Trigonal Li2GeCrS6 from first principles

Li2GeCrS6 was modelled from Li2GeMoS6 (R3; itself made from LiAsO3 by substitution) by replacing Mo by Cr.

The geometry is from PBEsol (VASP, 520 eV cutoff) under symmetry constraints. Values from the machine-learned potential PET-OMat-S follow a separate relaxation.

Computing times, on virtual CPUs of a shared server
Method | k-points | One run
PBEsol (VASP) | 6×6×6 | 2.8 min on 2 CPUs
PET-OMat-S | n/a | under 1 s on 1 CPU
One run is the wall time to compute the 10-atom cell from scratch, at fixed geometry with those k-points, plus any analysis of its bands, orbitals and charges, which differs between methods.

A machine-learned potential finds that this structure, once disturbed, distorts and gains at least 105 meV per atom. The density of states is a broadened average over interpolated bands, and can be 20% or more from the value at the Fermi level itself. The orbitals' densities at the program's own Fermi level add up to more than the PBEsol density of states. Two such values in three are over 10% too low, and some by half. The properties listed below are for a state with no moment on Cr. The formation energy's elemental references include the S8 molecule.

data_Li2GeCrS6
_symmetry_space_group_name_H-M 'R3'
_symmetry_Int_Tables_number 146
_cell_length_a 6.053
_cell_length_b 6.053
_cell_length_c 16.566
_cell_angle_alpha 90
_cell_angle_beta 90
_cell_angle_gamma 120
loop_
_atom_site_label
_atom_site_fract_x
_atom_site_fract_y
_atom_site_fract_z
Li1 0 0 0.8637
Li2 0 0 0.1395
S1 0.6203 0.0035 0.0792
S2 0.0218 0.297 0.2536
Ge1 0 0 0.6447
Cr1 0 0 0.3538

Property | Method and value
Formation energy (eV/atom) | PBEsol gives −0.527, PET-OMat-S gives −0.469
Volume per atom (Å³) | PBEsol gives 17.52, PET-OMat-S gives 18.42
Density of states at E_F (states/eV per atom) | PBEsol gives 0.22

It has no band gap in PBEsol, and the states at the Fermi level are mainly S p and Cr d.

At 0 K, PET-OMat-S finds it unstable, with imaginary vibration at the zone centre (down to 84i cm⁻¹).